Relaxed structures: Ge2STe

Sheets with different numbers of (001) layers were taken from layered Ge2STe, stacked as in the bulk. Indices refer to the conventional cell of the ordered crystal (Pmc21). Each sheet stands free in vacuum, and its atoms and in-plane lattice relaxed.

Ge2STe (Pmc21), relaxed in r2SCAN+rVV10:
{"group": "Pmc2_1", "cell": {"a": 3.882, "b": 4.602, "c": 11.132}, "sites": [["Ge", "2a", 0, 0.1846, 0.6344], ["Ge", "2b", 0.5, 0.4054, 0.3803], ["S", "2a", 0, 0.2661, 0.8462], ["Te", "2b", 0.5, 0.2289, 0.1391]]}

Ge2STe (Pmc21), relaxed in rVV10:
{"group": "Pmc2_1", "cell": {"a": 4.0, "b": 4.631, "c": 11.397}, "sites": [["Ge", "2a", 0, 0.1826, 0.6361], ["Ge", "2b", 0.5, 0.4103, 0.379], ["S", "2a", 0, 0.255, 0.8479], ["Te", "2b", 0.5, 0.2367, 0.137]]}

A sheet of Ge2STe (Pmc21), 1 layer, relaxed in r2SCAN+rVV10:
4
Lattice="3.8973 0 0 0 4.5443 0 0 0 15.7669" pbc="T T F"
Te 1.949 3.42 6.463
Ge 0 0.798 6.638
S 0 1.18 8.968
Ge 1.949 2.741 9.121

A sheet of Ge2STe (Pmc21), 1 layer, relaxed in rVV10:
4
Lattice="4.0366 0 0 0 4.5009 0 0 0 15.7669" pbc="T T F"
Te 2.018 3.356 6.383
Ge 0 0.817 6.646
S 0 1.144 9.041
Ge 2.018 2.744 9.12

A sheet of Ge2STe (Pmc21), 2 layers, relaxed in r2SCAN+rVV10:
8
Lattice="3.8848 0 0 0 4.5928 0 0 0 21.4669" pbc="T T F"
Te 1.942 3.56 6.544
Ge 0 0.885 6.645
S 0 1.271 8.982
Ge 1.942 2.816 9.213
Te 1.942 1.036 12.205
Ge 0 3.718 12.201
S 0 3.312 14.552
Ge 1.942 1.773 14.839

A sheet of Ge2STe (Pmc21), 2 layers, relaxed in rVV10:
8
Lattice="4.0267 0 0 0 4.5541 0 0 0 21.4669" pbc="T T F"
Te 2.013 3.486 6.387
Ge 0 0.891 6.568
S 0 1.22 8.967
Ge 2.013 2.806 9.134
Te 2.013 1.07 12.201
Ge 0 3.675 12.301
S 0 3.325 14.709
Ge 2.013 1.743 14.912

A sheet of Ge2STe (Pmc21), 4 layers, relaxed in r2SCAN+rVV10:
16
Lattice="3.8811 0 0 0 4.5987 0 0 0 32.8669" pbc="T T F"
Te 1.941 3.527 6.649
Ge 0 0.847 6.75
S 0 1.234 9.088
Ge 1.941 2.781 9.319
Te 1.941 1.03 12.319
Ge 0 3.723 12.275
S 0 3.331 14.639
Ge 1.941 1.807 14.969
Ge 0 0.925 17.869
Te 1.941 3.616 17.912
S 0 1.318 20.233
Ge 1.941 2.842 20.563
Te 1.941 1.026 23.5
Ge 0 3.711 23.493
S 0 3.304 25.847
Ge 1.941 1.765 26.135

A sheet of Ge2STe (Pmc21), 4 layers, relaxed in rVV10:
16
Lattice="4.012 0 0 0 4.5919 0 0 0 32.8669" pbc="T T F"
Te 2.006 3.468 6.372
Ge 0 0.838 6.542
S 0 1.182 8.942
Ge 2.006 2.769 9.118
Te 2.006 1.085 12.19
Ge 0 3.733 12.206
S 0 3.385 14.626
Ge 2.006 1.82 14.911
Ge 0 0.935 17.931
Te 2.006 3.583 17.919
S 0 1.283 20.351
Ge 2.006 2.847 20.639
Te 2.006 1.049 23.635
Ge 0 3.688 23.713
S 0 3.325 26.122
Ge 2.006 1.744 26.342
